Relaxed structures: Mg7In

In Mg7In, every In atom was replaced by Zn, Ga or Sn. Each began in the structure of Mg7In, and the atoms and the lattice relaxed within its symmetry.

Mg7In (Fm-3m), relaxed in PBEsol+D3 (GPAW):
{"group": "Fm-3m", "cell": {"a": 8.856}, "sites": [["In", "4b", 0, 0, 0.5], ["Mg", "4a", 0, 0, 0], ["Mg", "24d", 0, 0.25, 0.25]]}

Mg7In (Fm-3m), relaxed in r2SCAN+D3(BJ)+SOC (our DFT code):
{"group": "Fm-3m", "cell": {"a": 8.899}, "sites": [["In", "4b", 0, 0, 0.5], ["Mg", "4a", 0, 0, 0], ["Mg", "24d", 0, 0.25, 0.25]]}

Mg7Zn (Fm-3m), relaxed in PBEsol (our DFT code):
{"group": "Fm-3m", "cell": {"a": 8.805}, "sites": [["Mg", "4a", 0, 0, 0], ["Mg", "24d", 0, 0.25, 0.25], ["Zn", "4b", 0, 0, 0.5]]}

Mg7Zn (Fm-3m), relaxed in PBEsol+D3 (GPAW):
{"group": "Fm-3m", "cell": {"a": 8.7}, "sites": [["Mg", "4a", 0, 0, 0], ["Mg", "24d", 0, 0.25, 0.25], ["Zn", "4b", 0, 0, 0.5]]}

Mg7Zn (Fm-3m), relaxed in SOGGA (VASP):
{"group": "Fm-3m", "cell": {"a": 8.79}, "sites": [["Mg", "4a", 0, 0, 0], ["Mg", "24d", 0, 0.25, 0.25], ["Zn", "4b", 0, 0, 0.5]]}

Mg7Zn (Fm-3m), relaxed in r2SCAN+D3(BJ)+SOC (our DFT code):
{"group": "Fm-3m", "cell": {"a": 8.736}, "sites": [["Mg", "4a", 0, 0, 0], ["Mg", "24d", 0, 0.25, 0.25], ["Zn", "4b", 0, 0, 0.5]]}

Mg7Zn (Fm-3m), relaxed in LDA (SIESTA):
{"group": "Fm-3m", "cell": {"a": 8.685}, "sites": [["Mg", "4a", 0, 0, 0], ["Mg", "24d", 0, 0.25, 0.25], ["Zn", "4b", 0, 0, 0.5]]}

Mg7Ga (Fm-3m), relaxed in PBEsol (our DFT code):
{"group": "Fm-3m", "cell": {"a": 8.834}, "sites": [["Ga", "4b", 0, 0, 0.5], ["Mg", "4a", 0, 0, 0], ["Mg", "24d", 0, 0.25, 0.25]]}

Mg7Ga (Fm-3m), relaxed in PBEsol+D3 (GPAW):
{"group": "Fm-3m", "cell": {"a": 8.738}, "sites": [["Ga", "4b", 0, 0, 0.5], ["Mg", "4a", 0, 0, 0], ["Mg", "24d", 0, 0.25, 0.25]]}

Mg7Ga (Fm-3m), relaxed in SOGGA (VASP):
{"group": "Fm-3m", "cell": {"a": 8.817}, "sites": [["Ga", "4b", 0, 0, 0.5], ["Mg", "4a", 0, 0, 0], ["Mg", "24d", 0, 0.25, 0.25]]}

Mg7Ga (Fm-3m), relaxed in r2SCAN+D3(BJ)+SOC (our DFT code):
{"group": "Fm-3m", "cell": {"a": 8.759}, "sites": [["Ga", "4b", 0, 0, 0.5], ["Mg", "4a", 0, 0, 0], ["Mg", "24d", 0, 0.25, 0.25]]}

Mg7Ga (Fm-3m), relaxed in r2SCAN-L (VASP):
{"group": "Fm-3m", "cell": {"a": 8.75}, "sites": [["Ga", "4b", 0, 0, 0.5], ["Mg", "4a", 0, 0, 0], ["Mg", "24d", 0, 0.25, 0.25]]}

Mg7Ga (Fm-3m), relaxed in LDA (SIESTA):
{"group": "Fm-3m", "cell": {"a": 8.74}, "sites": [["Ga", "4b", 0, 0, 0.5], ["Mg", "4a", 0, 0, 0], ["Mg", "24d", 0, 0.25, 0.25]]}

Mg7Sn (Fm-3m), relaxed in PBEsol+D3 (GPAW):
{"group": "Fm-3m", "cell": {"a": 8.867}, "sites": [["Mg", "4a", 0, 0, 0], ["Mg", "24d", 0, 0.25, 0.25], ["Sn", "4b", 0, 0, 0.5]]}

Mg7Sn (Fm-3m), relaxed in SOGGA (VASP):
{"group": "Fm-3m", "cell": {"a": 8.949}, "sites": [["Mg", "4a", 0, 0, 0], ["Mg", "24d", 0, 0.25, 0.25], ["Sn", "4b", 0, 0, 0.5]]}

Mg7Sn (Fm-3m), relaxed in r2SCAN+D3(BJ)+SOC (our DFT code):
{"group": "Fm-3m", "cell": {"a": 8.901}, "sites": [["Mg", "4a", 0, 0, 0], ["Mg", "24d", 0, 0.25, 0.25], ["Sn", "4b", 0, 0, 0.5]]}

Mg7Sn (Fm-3m), relaxed in LDA (SIESTA):
{"group": "Fm-3m", "cell": {"a": 8.872}, "sites": [["Mg", "4a", 0, 0, 0], ["Mg", "24d", 0, 0.25, 0.25], ["Sn", "4b", 0, 0, 0.5]]}
